Relaxed structures from a DFT study of Ta on Si's site in Si2ON2 (Cmc21)

They can include metastable forms and reference structures, such as a clean host or a free molecule. Learned potentials proposed many of the starting structures, and made any amorphous part.

A periodic cell (N32O16Si31Ta, charge -1, atomic moments summing to 1.2 μB), relaxed in r2SCAN:
80
Lattice="8.8846 -5.5009 0 -8.8846 -5.5009 0 0 -5.5009 -9.712" pbc="T T T"
Si 2.972 -12.906 -9.689
Si -1.574 -10.208 -9.708
Si 1.59 -10.209 -9.699
Si 2.827 -7.427 -9.706
O -4.477 -12.583 -9.492
O 4.528 -12.487 -9.546
O 0.007 -9.907 -9.463
N -6.988 -11.747 -8.959
N -1.968 -11.717 -8.962
N 7.014 -11.66 -8.963
N 2.522 -8.975 -8.96
N 6.226 -8.993 -8.955
N -2.482 -8.936 -8.957
N 1.985 -11.708 -8.945
N -6.164 -8.874 -8.865
Si -1.553 -11.873 -7.3
Si 1.598 -11.877 -7.278
Si -2.806 -9.09 -7.272
Si 2.847 -9.098 -7.278
Si 5.962 -9.109 -7.28
Si -1.53 -6.312 -7.292
Si 1.591 -6.323 -7.317
Si -5.911 -9.105 -7.225
O 0.019 -12.235 -7.076
O 0.023 -6.622 -6.951
O -4.35 -9.438 -6.907
O 4.406 -9.435 -6.947
N -2.502 -13.094 -6.54
N 2.538 -13.095 -6.506
N -6.861 -10.349 -6.503
N -1.862 -10.341 -6.548
N 1.917 -10.349 -6.537
N 6.929 -10.323 -6.527
N -2.453 -7.57 -6.538
N 2.49 -7.588 -6.532
Si -1.541 -10.2 -4.862
Si 1.592 -10.214 -4.854
Si -2.845 -7.444 -4.867
Si 2.882 -7.449 -4.877
Si 6.025 -7.446 -4.868
Si -1.559 -4.695 -4.861
Si 1.599 -4.717 -4.851
Si -5.993 -7.466 -4.847
O 0.025 -9.877 -4.576
O -4.419 -7.14 -4.602
O 4.455 -7.119 -4.616
O 0.02 -4.391 -4.631
N -1.941 -11.706 -4.124
N 1.944 -11.745 -4.145
N -6.38 -8.972 -4.091
N -2.473 -8.956 -4.12
N 2.536 -8.962 -4.136
N 6.414 -8.949 -4.101
N -1.942 -6.199 -4.099
N 1.965 -6.225 -4.081
Si 2.896 -9.127 -2.466
Si -7.304 -6.399 -2.467
Si -2.872 -9.117 -2.448
Si -1.583 -6.369 -2.424
Si 1.575 -6.384 -2.413
Si 7.322 -6.355 -2.448
Si -2.838 -3.6 -2.428
Si 2.87 -3.626 -2.421
O 0.003 -12.227 -2.268
O -4.442 -9.453 -2.214
O 4.471 -9.407 -2.199
O -0.005 -6.677 -2.205
N 1.968 -10.391 -1.837
N -1.984 -10.376 -1.698
N -6.4 -7.629 -1.677
N -2.536 -7.598 -1.687
N 6.439 -7.608 -1.675
N -1.941 -4.855 -1.669
N 1.959 -4.877 -1.66
N 2.477 -7.647 -1.633
O -0.351 -8.872 -0.244
Ta 1.233 -9.877 -0.051
Si -2.917 -7.46 -0.001
Si 7.355 -4.575 -0.035
Si -2.793 -1.898 -0.006

A periodic cell (N64O32Si63Ta, charge +1), relaxed in r2SCAN:
160
Lattice="-8.8846 0 9.712 8.8846 0 9.712 -8.8846 11.0019 0" pbc="T T T"
N -6.356 7.523 0.747
Si -2.943 1.934 2.449
Si -1.579 4.668 2.418
Si -6.005 7.4 2.432
Si -7.315 10.143 2.474
O -4.436 7.09 2.688
O -8.901 9.877 2.661
N -1.973 0.697 3.164
N 1.952 0.689 3.157
N -2.522 3.442 3.176
N -6.947 6.175 3.18
N -6.383 8.912 3.194
Si -1.586 0.835 4.837
Si 1.562 0.83 4.847
Si -6.012 3.591 4.819
Si -1.572 6.337 4.847
Si -2.873 3.593 4.852
Si -7.318 6.321 4.856
Si -11.759 9.082 4.853
Si -6.009 9.067 4.868
O -0.009 1.151 5.063
O -4.447 3.92 5.101
O -8.885 6.655 5.106
O -4.442 9.41 5.111
N -6.359 2.065 5.554
N -2.493 2.081 5.6
N 2.482 2.071 5.599
N -6.953 4.802 5.608
N -1.942 4.828 5.601
N -6.382 7.554 5.609
N -2.505 7.57 5.604
N -10.838 10.33 5.601
N -6.95 10.316 5.593
Si -5.953 1.948 7.2
Si -2.83 1.932 7.275
Si 2.837 1.918 7.276
Si -7.337 4.657 7.277
Si -1.567 4.686 7.272
Si 1.564 4.674 7.276
Si -11.752 7.424 7.28
Si -6.018 7.409 7.282
Si -2.876 7.417 7.276
Si -10.462 10.173 7.274
Si -7.326 10.165 7.27
Si -1.6 10.181 7.289
O -4.41 1.621 7.52
O 4.408 1.6 7.51
O -8.902 4.317 7.537
O -0.003 4.357 7.521
O -4.447 7.087 7.532
O -8.894 9.83 7.509
N -6.889 0.654 7.867
N -1.933 0.681 8.035
N 1.917 0.674 8.025
N -2.462 3.432 8.033
N 2.47 3.424 8.028
N -10.83 6.182 8.037
N -6.948 6.161 8.034
N -1.943 6.186 8.035
N 1.944 6.177 8.03
N -11.391 8.937 8.033
N -6.398 8.923 8.022
N -2.502 8.925 8.036
N -6.415 3.391 8.055
Si -1.577 0.832 9.712
Si 1.561 0.826 9.702
Si 7.086 0.847 9.721
Ta -7.367 0.913 9.689
Si -2.819 3.599 9.702
Si 2.83 3.584 9.7
Si 5.935 3.611 9.704
Si -5.935 3.671 9.7
Si -10.473 6.324 9.711
Si -7.329 6.332 9.704
Si -1.562 6.341 9.706
Si 1.559 6.317 9.7
Si -14.879 9.007 9.686
Si -11.753 9.082 9.707
Si -6.033 9.076 9.695
Si -2.896 9.059 9.705
O -4.379 4.027 9.885
O 4.38 4.008 9.93
O 0.003 6.713 9.941
O -13.335 9.415 9.937
O -4.462 9.398 9.942
O -0.007 1.165 9.966
O -9.139 1.324 10.028
O -8.899 6.639 9.962
N -6.395 7.565 10.447
N -6.959 10.314 10.447
N -2.517 2.076 10.466
N 2.507 2.061 10.451
N 6.169 2.075 10.463
N -6.209 2.176 10.539
N -10.849 4.809 10.46
N -6.933 4.827 10.465
N -1.889 4.824 10.466
N 1.873 4.801 10.452
N -11.396 7.571 10.463
N -2.509 7.563 10.465
N -15.832 10.227 10.491
N -10.839 10.326 10.467
N -1.992 10.319 10.465
Si 2.839 1.92 12.132
Si -7.316 4.673 12.14
Si -1.566 4.685 12.148
Si 1.549 4.673 12.133
Si -11.751 7.425 12.141
Si -6.017 7.415 12.117
Si -2.878 7.421 12.139
Si -10.452 10.169 12.137
Si -7.325 10.161 12.119
Si -1.602 10.184 12.137
Si -2.834 1.929 12.153
Si -5.94 1.951 12.224
O -8.888 4.325 12.36
O -0.008 4.343 12.43
O -4.448 7.081 12.374
O -8.888 9.805 12.37
O -4.393 1.577 12.476
O 4.391 1.584 12.471
N -1.897 0.689 12.891
N 1.894 0.681 12.867
N -2.504 3.448 12.892
N 2.491 3.441 12.868
N -6.374 3.454 12.919
N -10.813 6.186 12.883
N -6.957 6.187 12.881
N -1.943 6.193 12.896
N -11.394 8.941 12.892
N -6.372 8.93 12.859
N -2.51 8.935 12.891
Si 1.562 0.821 14.541
Si -6.005 9.06 14.526
Si -1.562 0.833 14.573
Si -6.016 3.594 14.591
Si -2.872 3.587 14.567
Si -7.321 6.331 14.554
Si -1.573 6.333 14.57
Si -11.755 9.082 14.567
O -4.443 3.907 14.834
O -8.887 6.669 14.815
O -4.448 9.41 14.808
O 0.006 1.166 14.852
N -2.503 2.072 15.314
N -6.952 4.829 15.32
N -1.945 4.822 15.324
N -6.375 7.56 15.3
N -2.5 7.575 15.32
N -10.82 10.321 15.322
N -6.976 10.279 15.255
Si -7.324 10.108 16.913
Si -2.912 1.936 16.976
Si -1.589 4.668 16.999
Si -6.008 7.397 16.97
O -4.44 7.095 17.237
O -8.892 9.915 17.278
N -2.022 0.679 17.749
N -6.402 8.908 17.729
N -2.537 3.437 17.75

A periodic cell (N64O32Si63Ta, charge -1, atomic moments summing to 1.4 μB), relaxed in r2SCAN:
160
Lattice="-8.8846 0 9.712 8.8846 0 9.712 -8.8846 11.0019 0" pbc="T T T"
N -6.269 7.441 0.729
Si -1.576 4.663 2.413
Si -5.995 7.401 2.424
Si -10.451 10.212 2.421
Si -7.314 10.165 2.366
Si -2.983 1.937 2.453
O -4.42 7.091 2.717
O -8.896 9.887 2.742
N 2.034 0.642 3.188
N -1.982 0.717 3.16
N -2.531 3.446 3.171
N -6.927 6.16 3.181
N -6.406 8.899 3.179
Si -1.566 0.844 4.827
Si 1.593 0.793 4.832
Si -1.561 6.339 4.843
Si -11.752 9.092 4.844
Si -6.02 9.055 4.838
Si -6.014 3.55 4.852
Si -2.872 3.592 4.852
Si -7.299 6.303 4.855
O 0.015 1.13 5.044
O -4.444 3.908 5.097
O -8.87 6.641 5.104
O -4.447 9.393 5.1
N -6.352 2.034 5.586
N 2.482 2.048 5.613
N -2.458 2.094 5.603
N -6.947 4.788 5.609
N -1.946 4.836 5.601
N -6.371 7.542 5.608
N -2.485 7.578 5.605
N -10.837 10.342 5.599
N -6.942 10.291 5.612
Si -5.983 1.874 7.276
Si -2.826 1.942 7.276
Si 2.836 1.897 7.279
Si -7.311 4.634 7.285
Si 1.571 4.647 7.272
Si -1.561 4.691 7.27
Si -11.736 7.421 7.274
Si -6.009 7.399 7.28
Si -2.859 7.429 7.28
Si -7.314 10.145 7.278
Si -10.456 10.179 7.272
Si -1.572 10.192 7.293
O 4.411 1.602 7.502
O -4.389 1.652 7.512
O -8.892 4.32 7.523
O 0 4.351 7.507
O -4.43 7.093 7.528
O -8.889 9.825 7.514
N -6.818 0.583 7.924
N -1.913 0.691 8.034
N 1.931 0.651 8.043
N -6.375 3.402 8.036
N -2.439 3.439 8.037
N 2.449 3.389 8.041
N 1.97 6.133 8.028
N -10.809 6.184 8.036
N -6.941 6.158 8.03
N -1.924 6.196 8.036
N -11.377 8.934 8.028
N -6.385 8.909 8.035
N -2.49 8.936 8.037
Si -1.572 0.84 9.713
Si 1.576 0.808 9.718
Si 7.062 0.929 9.728
Si -5.915 3.628 9.694
Si -2.822 3.62 9.7
Si 2.818 3.569 9.71
Si 5.897 3.616 9.705
Si -10.459 6.316 9.713
Si -7.309 6.311 9.705
Si 1.593 6.291 9.702
Si -1.533 6.354 9.707
Si -14.885 8.978 9.674
Si -11.751 9.078 9.702
Si -6.01 9.064 9.705
Si -2.859 9.091 9.707
Ta -7.581 0.943 9.83
O -4.362 4.092 9.862
O 4.35 4.073 9.898
O 0.036 6.711 9.934
O -13.322 9.383 9.918
O -4.437 9.407 9.947
O 0.005 1.156 9.976
O -9.325 1.699 10.011
O -8.884 6.626 9.966
N -6.373 7.551 10.449
N -15.889 10.066 10.431
N 2.529 2.04 10.473
N -2.504 2.093 10.466
N 5.989 2.061 10.456
N -6.152 2.184 10.527
N -10.862 4.801 10.458
N -6.916 4.817 10.458
N -1.871 4.838 10.466
N 1.838 4.76 10.461
N -11.374 7.57 10.466
N -2.473 7.588 10.464
N -10.835 10.33 10.462
N -6.946 10.297 10.463
N -1.953 10.363 10.456
Si -7.301 4.64 12.126
Si -1.56 4.696 12.149
Si 1.552 4.66 12.149
Si -11.745 7.427 12.141
Si -6.005 7.395 12.122
Si -2.858 7.442 12.135
Si -7.32 10.142 12.137
Si -10.45 10.174 12.134
Si -5.941 1.921 12.17
Si -2.838 1.938 12.152
Si 2.828 1.902 12.166
O -8.885 4.333 12.356
O -4.428 7.085 12.367
O -8.889 9.79 12.361
O -4.378 1.593 12.507
O -0.009 4.346 12.452
O 4.371 1.576 12.559
N -1.883 0.698 12.885
N 1.886 0.659 12.887
N -6.386 3.421 12.923
N 2.477 3.421 12.892
N -2.497 3.461 12.891
N -10.802 6.187 12.88
N -6.938 6.158 12.876
N -1.93 6.206 12.895
N -11.387 8.945 12.892
N -6.372 8.905 12.868
N -2.505 8.959 12.879
Si -7.303 6.3 14.548
Si -6.012 9.04 14.544
Si -1.555 0.833 14.571
Si 1.574 0.79 14.582
Si -6.02 3.557 14.579
Si -2.874 3.59 14.564
Si -1.559 6.336 14.57
Si -11.757 9.089 14.567
O -4.447 3.893 14.83
O -8.871 6.649 14.804
O -4.444 9.39 14.801
O 0.01 1.155 14.852
N -2.493 2.078 15.311
N -6.948 4.796 15.318
N -1.951 4.829 15.326
N -6.348 7.515 15.287
N -2.475 7.587 15.315
N -6.989 10.239 15.265
N -10.83 10.33 15.323
Si -2.907 1.934 16.972
Si -1.579 4.663 17.003
Si -5.992 7.365 16.963
Si -7.28 10.129 16.972
O -4.415 7.052 17.21
O -8.882 9.891 17.252
N -6.384 8.847 17.709
N -2.038 0.677 17.751
N -2.548 3.441 17.751

A periodic cell (N64O32Si63Ta, charge -3), relaxed in r2SCAN:
160
Lattice="-8.8846 0 9.712 8.8846 0 9.712 -8.8846 11.0019 0" pbc="T T T"
N -6.316 7.518 0.717
Si -7.326 10.177 2.346
Si -1.569 4.68 2.426
Si -5.994 7.438 2.392
Si -10.459 10.19 2.438
Si -2.908 1.943 2.457
O -4.422 7.117 2.688
O -8.892 9.862 2.716
N 1.962 0.674 3.124
N -1.976 0.693 3.197
N -2.488 3.449 3.197
N -6.916 6.192 3.163
N -6.372 8.944 3.151
Si 1.588 0.805 4.789
Si -7.27 6.337 4.838
Si -5.958 9.091 4.814
Si -1.569 0.831 4.851
Si -6.009 3.55 4.873
Si -2.857 3.595 4.866
Si -1.558 6.351 4.858
Si -11.751 9.075 4.864
O 0.014 1.107 5.067
O -4.432 3.903 5.093
O -8.849 6.657 5.09
O -4.388 9.436 5.085
N -6.351 2.05 5.623
N -2.439 2.098 5.62
N 2.469 2.057 5.574
N -6.922 4.828 5.591
N -1.955 4.849 5.615
N -6.33 7.577 5.585
N -2.457 7.596 5.616
N -10.846 10.333 5.62
N -6.911 10.313 5.582
Si 2.829 1.917 7.247
Si -5.993 1.847 7.343
Si -2.816 1.938 7.289
Si 1.571 4.644 7.253
Si -10.432 4.652 7.299
Si -7.269 4.69 7.271
Si -1.57 4.698 7.281
Si -11.721 7.395 7.282
Si -5.961 7.443 7.265
Si -2.787 7.499 7.305
Si -10.457 10.167 7.284
Si -7.305 10.165 7.252
O -4.368 1.629 7.511
O 4.395 1.669 7.454
O -0.002 4.341 7.477
O -8.849 4.356 7.52
O -4.385 7.157 7.523
O -8.879 9.817 7.488
N -1.896 0.682 8.044
N 1.925 0.67 8.025
N 2.441 3.393 8.035
N -6.291 3.51 7.99
N 1.98 6.111 8.022
N -10.771 6.181 8.046
N -6.927 6.224 8.012
N -1.926 6.189 8.049
N -11.389 8.922 8.041
N -6.374 8.944 8.02
N -2.441 3.438 8.052
N -2.404 8.977 8.05
N 6.685 0.595 8.15
Ta -7.501 0.781 9.09
Si -14.904 9.07 9.627
Si -1.557 0.836 9.723
Si 1.592 0.819 9.711
Si -5.957 3.59 9.678
Si -2.837 3.605 9.714
Si 2.845 3.574 9.698
Si 5.963 3.593 9.71
Si -10.443 6.327 9.724
Si -7.293 6.332 9.691
Si 1.604 6.315 9.689
Si -1.54 6.351 9.714
Si -11.765 9.085 9.719
Si -6.003 9.077 9.696
Si -2.848 9.097 9.678
Si 7.165 0.848 9.761
O -4.388 4.009 9.924
O 4.397 4.009 9.893
O 0.036 6.669 9.945
O -4.438 9.375 9.937
O 0.02 1.159 9.976
O -8.868 6.647 9.968
O -13.325 9.408 9.974
O -9.124 1.269 10.213
N -6.298 2.1 10.383
N -6.915 4.831 10.434
N -15.898 10.212 10.396
N -2.486 2.084 10.468
N 2.535 2.053 10.47
N 6.177 2.086 10.49
N -10.847 4.82 10.47
N -1.891 4.829 10.475
N 1.898 4.787 10.462
N -11.364 7.579 10.476
N -6.379 7.574 10.455
N -2.475 7.577 10.471
N -10.821 10.326 10.465
N -6.928 10.312 10.461
N -2.011 10.318 10.521
Si -6.02 1.915 12.029
Si -2.875 1.925 12.145
Si -7.296 4.66 12.097
Si 1.578 4.676 12.145
Si -6.001 7.419 12.129
Si -2.851 7.436 12.136
Si -10.446 10.188 12.147
Si -7.289 10.169 12.148
Si 2.864 1.916 12.166
Si -1.56 4.679 12.153
Si -11.736 7.446 12.157
O -4.444 1.612 12.383
O -8.877 4.364 12.355
O 0.008 4.364 12.428
O -4.425 7.092 12.366
O -8.87 9.857 12.355
O 4.422 1.622 12.503
N -1.955 0.686 12.896
N 1.978 0.656 12.904
N -6.386 3.417 12.856
N -2.486 3.436 12.904
N 2.494 3.434 12.9
N -10.816 6.193 12.895
N -6.921 6.164 12.864
N -1.931 6.19 12.904
N -11.349 8.946 12.915
N -6.375 8.916 12.894
N -2.487 8.932 12.913
Si -6.01 3.549 14.522
Si -7.286 6.3 14.539
Si -1.519 0.844 14.576
Si 1.594 0.8 14.608
O 0.038 1.263 14.628
Si -2.85 3.564 14.586
Si -1.541 6.33 14.572
Si -11.668 9.137 14.617
Si -6.028 9.065 14.592
O -4.436 3.872 14.791
O -8.858 6.614 14.771
O -4.438 9.369 14.815
N -2.462 2.07 15.349
N -6.929 4.785 15.294
N -1.931 4.824 15.334
N -6.329 7.503 15.282
N -2.443 7.579 15.332
N -6.957 10.283 15.33
N -10.704 10.351 15.345
Si -2.881 1.877 17.024
Si -5.95 7.322 16.958
O -8.836 9.03 16.955
Si -7.446 10.006 17.049
Si -10.076 10.22 17.04
O -4.375 6.93 17.166
N 0.178 0.37 17.32
N -6.257 8.793 17.684
N -2.497 3.428 17.76

A periodic cell (N64O32Si63Ta, charge -2, atomic moments summing to 0.5 μB), relaxed in r2SCAN:
160
Lattice="-8.8846 0 9.712 8.8846 0 9.712 -8.8846 11.0019 0" pbc="T T T"
N -6.358 7.578 0.731
Si -2.875 1.894 2.402
Si -1.568 4.657 2.414
Si -6.024 7.465 2.409
Si -7.339 10.221 2.364
O -4.454 7.114 2.688
O -8.897 9.864 2.753
N -1.983 0.654 3.196
N 1.968 0.699 3.196
N -2.475 3.405 3.174
N -6.944 6.207 3.163
N -6.407 8.96 3.171
Si -1.582 0.813 4.849
Si 1.568 0.836 4.846
Si -5.983 3.6 4.824
Si -2.847 3.564 4.84
Si -7.308 6.339 4.839
Si -1.572 6.323 4.847
Si -6.036 9.096 4.832
Si -11.751 9.065 4.854
O -0.011 1.15 5.097
O -4.412 3.93 5.074
O -8.887 6.638 5.086
O -4.455 9.393 5.091
N -6.349 2.089 5.55
N -2.505 2.056 5.61
N 2.476 2.081 5.624
N -6.896 4.84 5.59
N -1.918 4.804 5.601
N -6.404 7.588 5.602
N -2.507 7.557 5.603
N -10.832 10.308 5.616
N -6.946 10.334 5.616
Si -6.037 1.926 7.242
Si -2.887 1.912 7.279
Si 2.87 1.93 7.286
Si -7.293 4.681 7.264
Si -1.559 4.66 7.276
Si 1.584 4.69 7.292
Si -11.761 7.412 7.285
Si -6.025 7.433 7.271
Si -2.876 7.411 7.279
Si -10.469 10.165 7.288
Si -7.322 10.187 7.28
Si -1.587 10.161 7.282
O -8.877 4.427 7.391
O -4.46 1.594 7.515
O 4.435 1.584 7.517
O 0.014 4.35 7.539
O -4.454 7.091 7.508
O -8.893 9.856 7.536
N -7.062 0.721 7.832
N -1.966 0.67 8.043
N 1.923 0.698 8.039
N -2.469 3.409 8.032
N 2.514 3.446 8.038
N -6.353 3.452 8.028
N -10.849 6.167 8.039
N -6.943 6.194 8.033
N -1.947 6.166 8.032
N 1.943 6.203 8.031
N -11.387 8.921 8.042
N -6.398 8.943 8.028
N -2.518 8.912 8.036
O -8.931 2.738 9.4
Ta -7.863 1.321 9.626
Si -1.6 0.823 9.716
Si 1.553 0.845 9.71
Si -11.712 3.517 9.71
Si -5.95 3.634 9.721
Si -2.843 3.588 9.702
Si 2.895 3.588 9.709
Si -10.482 6.31 9.711
Si -7.327 6.337 9.704
Si -1.559 6.322 9.706
Si 1.589 6.354 9.706
Si -11.79 9.077 9.711
Si -6.041 9.087 9.702
Si -2.891 9.06 9.714
Si -14.963 9.156 9.714
Si 7.48 0.773 9.764
O -4.382 4.045 9.883
O -8.906 6.644 9.941
O 0.009 6.673 9.945
O -13.351 9.425 9.934
O -4.47 9.371 9.943
O -0.025 1.167 9.957
O 4.467 3.879 9.955
N 1.951 4.831 10.449
N -15.91 10.316 10.445
N 6.356 2.002 10.455
N -2.537 2.065 10.471
N 2.488 2.08 10.459
N -6.225 2.183 10.544
N -10.861 4.817 10.473
N -1.878 4.796 10.46
N -6.892 4.87 10.476
N -2.522 7.531 10.455
N -11.403 7.565 10.463
N -6.425 7.59 10.461
N -10.839 10.311 10.466
N -6.96 10.334 10.455
N -2.009 10.268 10.498
Si 2.867 1.935 12.131
Si -7.295 4.679 12.135
Si -1.551 4.667 12.142
Si 1.588 4.696 12.123
Si -11.767 7.415 12.137
Si -6.02 7.425 12.123
Si -2.874 7.41 12.132
Si -10.455 10.165 12.137
Si -7.313 10.182 12.133
Si -1.575 10.159 12.137
Si -5.975 1.945 12.173
Si -2.865 1.919 12.159
O 4.429 1.603 12.401
O -8.873 4.373 12.373
O 0.022 4.35 12.397
O -4.45 7.079 12.364
O -8.882 9.823 12.372
O -4.411 1.6 12.514
N -1.911 0.68 12.886
N 1.919 0.7 12.873
N -2.482 3.432 12.898
N -6.383 3.458 12.931
N 2.521 3.46 12.865
N -10.837 6.171 12.889
N -6.947 6.199 12.895
N -1.944 6.173 12.888
N -11.385 8.927 12.889
N -6.361 8.945 12.865
N -2.499 8.905 12.902
Si -6.011 9.079 14.544
Si -1.569 0.82 14.573
Si 1.579 0.834 14.561
Si -6.023 3.589 14.589
Si -2.876 3.566 14.573
Si -7.312 6.34 14.566
Si -1.577 6.318 14.563
Si -11.767 9.073 14.561
O 0.004 1.155 14.812
O -4.445 3.895 14.829
O -8.887 6.663 14.806
O -4.438 9.396 14.81
N -2.499 2.057 15.322
N -6.941 4.838 15.334
N -1.97 4.82 15.314
N -6.383 7.577 15.311
N -2.496 7.559 15.326
N -10.848 10.312 15.309
N -6.96 10.299 15.258
Si -2.858 1.889 17.011
Si -1.582 4.659 16.986
Si -6.021 7.456 16.994
Si -7.348 10.175 16.952
O -8.908 9.747 17.135
O -4.451 7.102 17.228
N -2.519 3.426 17.727
N -6.389 8.964 17.727
N -1.964 0.641 17.755

A periodic cell (N64O32Si63Ta, atomic moments summing to 0.8 μB), relaxed in r2SCAN:
160
Lattice="-8.8846 0 9.712 8.8846 0 9.712 -8.8846 11.0019 0" pbc="T T T"
N -6.328 7.515 0.753
Si -1.579 4.664 2.425
Si -6.002 7.412 2.44
Si -7.305 10.15 2.439
Si -2.967 1.936 2.454
O -4.432 7.096 2.709
O -8.895 9.892 2.693
N -1.98 0.709 3.167
N 1.959 0.695 3.161
N -2.529 3.442 3.182
N -6.942 6.183 3.193
N -6.392 8.915 3.206
Si -1.593 0.843 4.842
Si 1.559 0.833 4.843
Si -6.019 3.584 4.849
Si -2.881 3.593 4.86
Si -7.315 6.324 4.868
Si -1.575 6.337 4.855
Si -11.76 9.09 4.854
Si -6.019 9.072 4.872
O -0.014 1.155 5.065
O -4.451 3.927 5.108
O -8.885 6.658 5.114
O -4.449 9.406 5.116
N -6.369 2.067 5.583
N -2.507 2.081 5.61
N 2.467 2.078 5.613
N -6.952 4.811 5.623
N -1.945 4.827 5.609
N -6.391 7.565 5.625
N -2.509 7.572 5.612
N -10.84 10.336 5.606
N -6.949 10.327 5.606
Si -6.011 1.918 7.26
Si -2.866 1.93 7.286
Si 2.822 1.927 7.286
Si -7.326 4.659 7.297
Si -1.576 4.684 7.281
Si 1.557 4.682 7.291
Si -11.749 7.425 7.284
Si -6.024 7.417 7.295
Si -2.883 7.42 7.286
Si -10.462 10.181 7.279
Si -7.321 10.175 7.281
Si -1.606 10.178 7.289
O -4.439 1.616 7.535
O 4.394 1.617 7.509
O -8.899 4.327 7.54
O -0.01 4.364 7.531
O -4.453 7.085 7.537
O -8.892 9.845 7.516
N -6.96 0.65 7.891
N -1.946 0.686 8.044
N 1.914 0.681 8.044
N -2.47 3.43 8.04
N 2.452 3.426 8.046
N -10.83 6.181 8.044
N -6.955 6.175 8.047
N -1.946 6.189 8.044
N 1.949 6.178 8.044
N -11.372 8.931 8.036
N -6.39 8.937 8.038
N -2.518 8.928 8.04
N -6.394 3.416 8.065
Si -1.586 0.839 9.72
Si 1.558 0.834 9.72
Si 7.081 0.899 9.706
Si -2.826 3.614 9.71
Si 2.819 3.593 9.716
Si 5.916 3.612 9.71
Si -5.919 3.659 9.719
Si -10.468 6.317 9.719
Si -7.321 6.332 9.72
Si 1.571 6.328 9.715
Si -1.553 6.353 9.712
Si -14.872 9.027 9.697
Si -11.737 9.078 9.71
Si -6.023 9.088 9.712
Si -2.879 9.084 9.712
Ta -7.459 0.977 9.778
O -9.233 1.592 9.888
O 4.365 4.041 9.924
O -4.368 4.088 9.884
O 0.011 6.727 9.947
O -13.31 9.398 9.926
O -0.014 1.175 9.973
O -8.895 6.634 9.976
O -4.449 9.415 9.965
N -2.529 2.085 10.476
N 2.504 2.069 10.473
N 6.081 2.066 10.465
N -10.854 4.802 10.466
N -6.921 4.835 10.479
N -1.875 4.832 10.471
N 1.859 4.804 10.469
N -11.383 7.568 10.472
N -6.392 7.576 10.46
N -2.495 7.583 10.47
N -15.797 10.205 10.496
N -10.829 10.328 10.471
N -6.955 10.324 10.466
N -1.954 10.351 10.456
N -6.147 2.199 10.574
Si -7.31 4.674 12.149
Si -11.749 7.425 12.147
Si -6.016 7.421 12.13
Si -2.872 7.437 12.142
Si -10.45 10.173 12.143
Si -7.325 10.166 12.139
Si -1.585 10.203 12.135
Si -2.838 1.937 12.167
Si 2.826 1.924 12.16
Si -5.927 1.965 12.235
Si -1.564 4.696 12.155
Si 1.55 4.68 12.153
O -8.887 4.331 12.37
O -4.443 7.092 12.377
O -8.889 9.8 12.377
O -4.383 1.591 12.544
O 4.374 1.585 12.517
O -0.009 4.352 12.452
N -1.889 0.696 12.892
N 1.881 0.686 12.889
N 2.483 3.445 12.891
N -6.375 3.464 12.945
N -2.503 3.462 12.899
N -10.813 6.184 12.891
N -6.956 6.192 12.893
N -1.941 6.204 12.901
N -11.394 8.943 12.897
N -6.37 8.935 12.874
N -2.506 8.953 12.889
Si -6.014 9.067 14.547
Si -1.566 0.834 14.579
Si 1.56 0.819 14.575
Si -6.022 3.6 14.608
Si -2.877 3.594 14.573
Si -7.32 6.336 14.566
Si -1.572 6.337 14.576
Si -11.763 9.084 14.571
O -8.889 6.669 14.823
O -4.448 9.41 14.811
O -0.003 1.165 14.865
O -4.447 3.914 14.853
N -2.51 2.076 15.313
N -6.955 4.835 15.337
N -1.947 4.827 15.332
N -6.372 7.559 15.31
N -2.498 7.581 15.322
N -10.834 10.324 15.321
N -6.985 10.274 15.273
Si -2.924 1.937 16.973
Si -1.586 4.665 17.008
Si -6.009 7.408 16.984
Si -7.334 10.128 16.953
O -4.436 7.095 17.236
O -8.914 9.864 17.259
N -2.063 0.665 17.741
N -6.397 8.908 17.738
N -2.544 3.436 17.755
